Relaxed structures: Zr4Pt8S12AsSe11

A second As atom was put on Se sites at different distances from the first, in As-doped ZrPt2S3Se3. All runs used one cell of 36 atoms, in which the atoms and the lattice relaxed.

Zr4Pt8S12AsSe11 (P3m1), relaxed in r2SCAN+D3(BJ):
{"group": "P3m1", "cell": {"a": 7.35, "c": 16.062}, "sites": [["As", "1a", 0, 0, 0.422], ["Pt", "1b", "1/3", "2/3", 0.3428], ["Pt", "1b", "1/3", "2/3", 0.6553], ["Pt", "3d", 0.3328, 0.1664, 0.3436], ["Pt", "3d", 0.3331, 0.1666, 0.6565], ["S", "1a", 0, 0, 0.094], ["S", "1a", 0, 0, 0.7308], ["S", "1c", "2/3", "1/3", 0.2626], ["S", "3d", 0.0009, 0.5004, 0.7301], ["S", "3d", 0.1648, 0.3297, 0.2704], ["S", "3d", 0.5002, 0.0004, 0.094], ["Se", "1c", "2/3", "1/3", 0.5767], ["Se", "1c", "2/3", "1/3", 0.9038], ["Se", "3d", 0.165, 0.3301, 0.5754], ["Se", "3d", 0.1668, 0.3336, 0.904], ["Se", "3d", 0.5006, 0.0012, 0.422], ["Zr", "1b", "1/3", "2/3", 0.0066], ["Zr", "3d", 0.3333, 0.1666, 0.006]]}

Zr4Pt8S12AsSe11 (P3m1), relaxed in rVV10:
{"group": "P3m1", "cell": {"a": 7.48, "c": 16.149}, "sites": [["As", "1a", 0, 0, 0.421], ["Pt", "1b", "1/3", "2/3", 0.3398], ["Pt", "1b", "1/3", "2/3", 0.6587], ["Pt", "3d", 0.3326, 0.1663, 0.3404], ["Pt", "3d", 0.3332, 0.1666, 0.6596], ["S", "1a", 0, 0, 0.0938], ["S", "1a", 0, 0, 0.735], ["S", "1c", "2/3", "1/3", 0.2583], ["S", "3d", 0.0006, 0.5003, 0.7344], ["S", "3d", 0.1648, 0.3297, 0.2662], ["S", "3d", 0.5003, 0.0007, 0.0939], ["Se", "1c", "2/3", "1/3", 0.5778], ["Se", "1c", "2/3", "1/3", 0.9032], ["Se", "3d", 0.1653, 0.3305, 0.5767], ["Se", "3d", 0.1669, 0.3338, 0.9034], ["Se", "3d", 0.5007, 0.0015, 0.4207], ["Zr", "1b", "1/3", "2/3", 0.0074], ["Zr", "3d", 0.3332, 0.1666, 0.0064]]}

Zr2Pt4S6AsSe5 (Cm), close pair, relaxed in r2SCAN+D3(BJ):
{"group": "Cm", "cell": {"a": 12.742, "b": 7.355, "c": 15.962, "beta": 90.54}, "sites": [["As", "2a", 0.1753, 0.5, 0.4238], ["As", "2a", 0.3246, 0.5, 0.5747], ["Pt", "2a", 0.0025, 0, 0.3431], ["Pt", "2a", 0.0035, 0.5, 0.3465], ["Pt", "2a", 0.4965, 0.5, 0.6523], ["Pt", "2a", 0.4975, 0, 0.6556], ["Pt", "4b", 0.2471, 0.2502, 0.6554], ["Pt", "4b", 0.253, 0.2501, 0.3434], ["S", "2a", 0.1627, 0, 0.7344], ["S", "2a", 0.1664, 0.5, 0.7288], ["S", "2a", 0.1676, 0.5, 0.0943], ["S", "2a", 0.1681, 0, 0.0948], ["S", "2a", 0.3336, 0.5, 0.2699], ["S", "2a", 0.3374, 0, 0.2643], ["S", "4b", 0.0856, 0.254, 0.2715], ["S", "4b", 0.4144, 0.254, 0.7272], ["S", "4b", 0.4177, 0.2495, 0.0943], ["Se", "2a", 0.1705, 0, 0.4225], ["Se", "2a", 0.3294, 0, 0.5762], ["Se", "2a", 0.3318, 0, 0.9029], ["Se", "2a", 0.3324, 0.5, 0.9035], ["Se", "4b", 0.081, 0.2511, 0.5748], ["Se", "4b", 0.0822, 0.2494, 0.9035], ["Se", "4b", 0.419, 0.2512, 0.4239], ["Zr", "2a", 0.0001, 0, 0.0066], ["Zr", "2a", 0.0001, 0.5, 0.0056], ["Zr", "4b", 0.2501, 0.2501, 0.0059]]}

Zr2Pt4S6AsSe5 (Cm), close pair, relaxed in rVV10:
{"group": "Cm", "cell": {"a": 12.97, "b": 7.485, "c": 16.06, "beta": 90.38}, "sites": [["As", "2a", 0.1727, 0.5, 0.4223], ["As", "2a", 0.3273, 0.5, 0.5761], ["Pt", "2a", 0.0016, 0, 0.3399], ["Pt", "2a", 0.0025, 0.5, 0.3426], ["Pt", "2a", 0.4975, 0.5, 0.6564], ["Pt", "2a", 0.4984, 0, 0.6589], ["Pt", "4b", 0.2482, 0.2505, 0.6587], ["Pt", "4b", 0.2519, 0.2504, 0.3402], ["S", "2a", 0.164, 0, 0.7392], ["S", "2a", 0.1671, 0.5, 0.7331], ["S", "2a", 0.1671, 0.5, 0.0941], ["S", "2a", 0.1678, 0, 0.0946], ["S", "2a", 0.3329, 0.5, 0.2657], ["S", "2a", 0.3361, 0, 0.2597], ["S", "4b", 0.0851, 0.2537, 0.267], ["S", "4b", 0.415, 0.2536, 0.7318], ["S", "4b", 0.4173, 0.2491, 0.0942], ["Se", "2a", 0.1696, 0, 0.4212], ["Se", "2a", 0.3304, 0, 0.5775], ["Se", "2a", 0.332, 0, 0.9025], ["Se", "2a", 0.3328, 0.5, 0.9032], ["Se", "4b", 0.0821, 0.2508, 0.5764], ["Se", "4b", 0.0826, 0.2489, 0.903], ["Se", "4b", 0.4179, 0.2508, 0.4223], ["Zr", "2a", 0, 0, 0.0074], ["Zr", "2a", 0.0001, 0.5, 0.0057], ["Zr", "4b", 0.25, 0.2502, 0.0065]]}

Zr2Pt4S6AsSe5 (P3m1), middle pair, relaxed in r2SCAN+D3(BJ):
{"group": "P3m1", "cell": {"a": 7.361, "c": 15.915}, "sites": [["As", "1a", 0, 0, 0.4229], ["As", "1c", "2/3", "1/3", 0.5757], ["Pt", "1b", "1/3", "2/3", 0.3449], ["Pt", "1b", "1/3", "2/3", 0.6539], ["Pt", "3d", 0.3328, 0.1664, 0.344], ["Pt", "3d", 0.3339, 0.167, 0.655], ["S", "1a", 0, 0, 0.0947], ["S", "1a", 0, 0, 0.7358], ["S", "1c", "2/3", "1/3", 0.2631], ["S", "3d", 0.1654, 0.3308, 0.2714], ["S", "3d", 0.5001, 0.0002, 0.0945], ["S", "3d", 0.5013, 0.0025, 0.7274], ["Se", "1c", "2/3", "1/3", 0.903], ["Se", "3d", 0.1642, 0.3285, 0.5747], ["Se", "3d", 0.1665, 0.333, 0.9031], ["Se", "3d", 0.5023, 0.0047, 0.424], ["Zr", "1b", "1/3", "2/3", 0.006], ["Zr", "3d", 0.3333, 0.1666, 0.0059]]}

Zr2Pt4S6AsSe5 (P3m1), middle pair, relaxed in rVV10:
{"group": "P3m1", "cell": {"a": 7.489, "c": 16.032}, "sites": [["As", "1a", 0, 0, 0.4217], ["As", "1c", "2/3", "1/3", 0.5768], ["Pt", "1b", "1/3", "2/3", 0.3412], ["Pt", "1b", "1/3", "2/3", 0.6577], ["Pt", "3d", 0.3325, 0.1663, 0.3405], ["Pt", "3d", 0.3343, 0.1671, 0.6586], ["S", "1a", 0, 0, 0.0944], ["S", "1a", 0, 0, 0.7404], ["S", "1c", "2/3", "1/3", 0.2585], ["S", "3d", 0.1652, 0.3305, 0.2668], ["S", "3d", 0.5001, 0.0002, 0.0942], ["S", "3d", 0.5014, 0.0029, 0.7321], ["Se", "1c", "2/3", "1/3", 0.9026], ["Se", "3d", 0.1644, 0.3289, 0.5765], ["Se", "3d", 0.1664, 0.3328, 0.9027], ["Se", "3d", 0.5021, 0.0042, 0.4222], ["Zr", "1b", "1/3", "2/3", 0.0064], ["Zr", "3d", 0.3333, 0.1666, 0.0064]]}

Zr2Pt4S6AsSe5 (Cm), far pair, relaxed in r2SCAN+D3(BJ):
{"group": "Cm", "cell": {"a": 12.725, "b": 7.347, "c": 15.815, "beta": 90.01}, "sites": [["As", "2a", 0.1661, 0, 0.1025], ["As", "2a", 0.3335, 0, 0.5785], ["Pt", "2a", 0, 0, 0.3404], ["Pt", "2a", 0.0002, 0, 0.659], ["Pt", "2a", 0.4998, 0, 0.3385], ["Pt", "2a", 0.4999, 0, 0.6584], ["Pt", "4b", 0.2499, 0.2497, 0.3392], ["Pt", "4b", 0.2503, 0.2496, 0.6583], ["S", "2a", 0.1669, 0.5, 0.7401], ["S", "2a", 0.1687, 0, 0.7324], ["S", "2a", 0.332, 0, 0.2633], ["S", "2a", 0.3329, 0.5, 0.9074], ["S", "2a", 0.3337, 0.5, 0.265], ["S", "2a", 0.3337, 0, 0.9068], ["S", "4b", 0.0832, 0.251, 0.9066], ["S", "4b", 0.0836, 0.2475, 0.2641], ["S", "4b", 0.4159, 0.2474, 0.7325], ["Se", "2a", 0.1658, 0.5, 0.1004], ["Se", "2a", 0.1664, 0.5, 0.4202], ["Se", "2a", 0.1682, 0, 0.4219], ["Se", "2a", 0.3329, 0.5, 0.5783], ["Se", "4b", 0.0838, 0.251, 0.5785], ["Se", "4b", 0.4159, 0.2473, 0.4215], ["Se", "4b", 0.4171, 0.2491, 0.1], ["Zr", "2a", 0.0011, 0, 0.9962], ["Zr", "2a", 0.5, 0, 0.996], ["Zr", "4b", 0.2493, 0.2481, 0.9967]]}

Zr2Pt4S6AsSe5 (Cm), far pair, relaxed in rVV10:
{"group": "Cm", "cell": {"a": 12.951, "b": 7.478, "c": 15.976, "beta": 90.0}, "sites": [["As", "2a", 0.1665, 0, 0.4207], ["As", "2a", 0.334, 0, 0.8983], ["Pt", "2a", 0.0001, 0, 0.6632], ["Pt", "2a", 0.0002, 0, 0.3388], ["Pt", "2a", 0.4998, 0, 0.3384], ["Pt", "2a", 0.5, 0, 0.6614], ["Pt", "4b", 0.2496, 0.2494, 0.3389], ["Pt", "4b", 0.2501, 0.2497, 0.6624], ["S", "2a", 0.1662, 0, 0.0937], ["S", "2a", 0.1664, 0.5, 0.7376], ["S", "2a", 0.1672, 0.5, 0.0932], ["S", "2a", 0.1681, 0, 0.7392], ["S", "2a", 0.3313, 0, 0.2641], ["S", "2a", 0.3331, 0.5, 0.2564], ["S", "4b", 0.0841, 0.2474, 0.264], ["S", "4b", 0.4162, 0.2475, 0.7386], ["S", "4b", 0.4168, 0.2512, 0.0939], ["Se", "2a", 0.1672, 0.5, 0.4205], ["Se", "2a", 0.3321, 0, 0.5782], ["Se", "2a", 0.3336, 0.5, 0.5797], ["Se", "2a", 0.3341, 0.5, 0.9006], ["Se", "4b", 0.083, 0.2493, 0.901], ["Se", "4b", 0.084, 0.2477, 0.5787], ["Se", "4b", 0.4161, 0.2512, 0.4204], ["Zr", "2a", 0.0001, 0, 0.0053], ["Zr", "2a", 0.4989, 0, 0.0054], ["Zr", "4b", 0.2507, 0.248, 0.0049]]}
